Relaxed structures: MgRh4Se8

Films of MgRh4Se8 with (001) faces were cut to different thicknesses. Each has the bulk's composition, and bare surfaces. Indices refer to the conventional cell of the ordered crystal (F-43m). The in-plane lattice was held at the bulk's, and all atoms relaxed.

MgRh4Se8 (F-43m), relaxed in PBEsol:
{"group": "F-43m", "cell": {"a": 10.426}, "sites": [["Mg", "4a", 0, 0, 0], ["Rh", "16e", 0.122, 0.122, 0.378], ["Se", "16e", 0.1131, 0.1131, 0.6131], ["Se", "16e", 0.1403, 0.1403, 0.1403]]}

The (001) surface of MgRh4Se8 (F-43m), 5.2 Å film, relaxed in r2SCAN:
13
Lattice="7.4179 0 0 0 7.4179 0 0 0 15.9255" pbc="T T F"
Se 0 1.508 6.355
Se 0 5.91 6.355
Se 3.709 1.472 6.702
Se 3.709 5.946 6.702
Rh 1.782 0 7.218
Rh 5.636 0 7.218
Mg 3.709 3.709 7.963
Rh 0 1.782 8.707
Rh 0 5.636 8.707
Se 1.472 3.709 9.224
Se 5.946 3.709 9.224
Se 1.508 0 9.57
Se 5.91 0 9.57

The (001) surface of MgRh4Se8 (F-43m), 5.2 Å film, relaxed in PBEsol:
13
Lattice="7.3724 0 0 0 7.3724 0 0 0 15.9255" pbc="T T F"
Se 0 1.493 6.352
Se 0 5.879 6.352
Se 3.686 1.445 6.71
Se 3.686 5.927 6.71
Rh 1.758 0 7.227
Rh 5.614 0 7.227
Mg 3.686 3.686 7.963
Rh 0 1.758 8.698
Rh 0 5.614 8.698
Se 1.445 3.686 9.216
Se 5.927 3.686 9.216
Se 1.493 0 9.573
Se 5.879 0 9.573

The (001) surface of MgRh4Se8 (F-43m), 10.4 Å film, relaxed in r2SCAN:
26
Lattice="7.4179 0 0 0 7.4179 0 0 0 21.1388" pbc="T T F"
Se 3.709 1.582 6.402
Se 3.709 5.836 6.402
Se 0 1.631 6.772
Se 0 5.787 6.772
Rh 1.877 0 6.916
Rh 5.541 0 6.916
Mg 3.709 3.709 7.807
Se 1.695 0 9.244
Se 5.723 0 9.244
Rh 0 1.778 9.278
Rh 0 5.64 9.278
Se 1.648 3.709 9.383
Se 5.77 3.709 9.383
Se 0 2.061 11.755
Se 0 5.357 11.755
Se 3.709 2.014 11.895
Rh 1.931 3.709 11.861
Rh 5.487 3.709 11.861
Se 3.709 5.404 11.895
Mg 0 0 13.331
Rh 3.709 1.832 14.223
Rh 3.709 5.586 14.223
Se 2.078 3.709 14.367
Se 5.34 3.709 14.367
Se 2.127 0 14.737
Se 5.291 0 14.737

The (001) surface of MgRh4Se8 (F-43m), 10.4 Å film, relaxed in PBEsol:
26
Lattice="7.3724 0 0 0 7.3724 0 0 0 21.1388" pbc="T T F"
Se 3.686 1.547 6.443
Se 3.686 5.826 6.443
Se 0 1.616 6.804
Se 0 5.757 6.804
Rh 1.86 0 6.962
Rh 5.512 0 6.962
Mg 3.686 3.686 7.831
Se 1.688 0 9.288
Se 5.685 0 9.288
Rh 0 1.759 9.293
Rh 0 5.614 9.293
Se 1.613 3.686 9.396
Se 5.759 3.686 9.396
Se 0 2.073 11.743
Se 0 5.299 11.743
Rh 1.928 3.686 11.846
Rh 5.445 3.686 11.846
Se 3.686 1.999 11.851
Se 3.686 5.374 11.851
Mg 0 0 13.308
Rh 3.686 1.826 14.176
Rh 3.686 5.547 14.176
Se 2.071 3.686 14.335
Se 5.302 3.686 14.335
Se 2.139 0 14.696
Se 5.233 0 14.696

The (001) surface of MgRh4Se8 (F-43m), 15.6 Å film, relaxed in r2SCAN:
39
Lattice="7.4179 0 0 0 7.4179 0 0 0 26.3521" pbc="T T F"
Se 3.709 1.575 6.402
Se 3.709 5.843 6.402
Se 0 1.627 6.729
Se 0 5.791 6.729
Rh 1.875 0 6.914
Rh 5.543 0 6.914
Mg 3.709 3.709 7.808
Se 1.716 0 9.241
Se 5.702 0 9.241
Rh 0 1.763 9.239
Rh 0 5.655 9.239
Se 1.642 3.709 9.363
Se 5.776 3.709 9.363
Se 0 2.061 11.711
Se 0 5.356 11.711
Rh 1.892 3.709 11.874
Rh 5.526 3.709 11.874
Se 3.709 2.04 12.01
Se 3.709 5.378 12.01
Mg 0 0 13.176
Se 2.04 3.709 14.342
Se 5.378 3.709 14.342
Rh 3.709 1.892 14.478
Rh 3.709 5.526 14.478
Se 2.061 0 14.641
Se 5.356 0 14.641
Se 3.709 1.642 16.989
Se 3.709 5.776 16.989
Rh 1.763 0 17.113
Rh 5.655 0 17.113
Se 0 1.716 17.111
Se 0 5.702 17.111
Mg 3.709 3.709 18.545
Rh 0 1.875 19.438
Rh 0 5.543 19.438
Se 1.627 0 19.623
Se 5.791 0 19.623
Se 1.575 3.709 19.95
Se 5.843 3.709 19.95

The (001) surface of MgRh4Se8 (F-43m), 15.6 Å film, relaxed in PBEsol:
39
Lattice="7.3724 0 0 0 7.3724 0 0 0 26.3521" pbc="T T F"
Se 3.686 1.537 6.48
Se 3.686 5.835 6.48
Se 0 1.617 6.772
Se 0 5.755 6.772
Rh 1.853 0 6.99
Rh 5.519 0 6.99
Mg 3.686 3.686 7.86
Se 1.71 0 9.315
Se 5.662 0 9.315
Rh 0 1.739 9.263
Rh 0 5.634 9.263
Se 1.606 3.686 9.398
Se 5.766 3.686 9.398
Se 0 2.069 11.712
Se 0 5.303 11.712
Rh 1.877 3.686 11.875
Rh 5.496 3.686 11.875
Se 3.686 2.035 12.024
Se 3.686 5.337 12.024
Mg 0 0 13.176
Se 2.035 3.686 14.328
Se 5.337 3.686 14.328
Rh 3.686 1.877 14.477
Rh 3.686 5.496 14.477
Se 2.069 0 14.64
Se 5.303 0 14.64
Se 3.686 1.606 16.954
Se 0 1.71 17.037
Se 0 5.662 17.037
Se 3.686 5.766 16.954
Rh 1.739 0 17.09
Rh 5.634 0 17.09
Mg 3.686 3.686 18.492
Rh 0 1.853 19.362
Rh 0 5.519 19.362
Se 1.617 0 19.58
Se 5.755 0 19.58
Se 1.537 3.686 19.873
Se 5.835 3.686 19.873
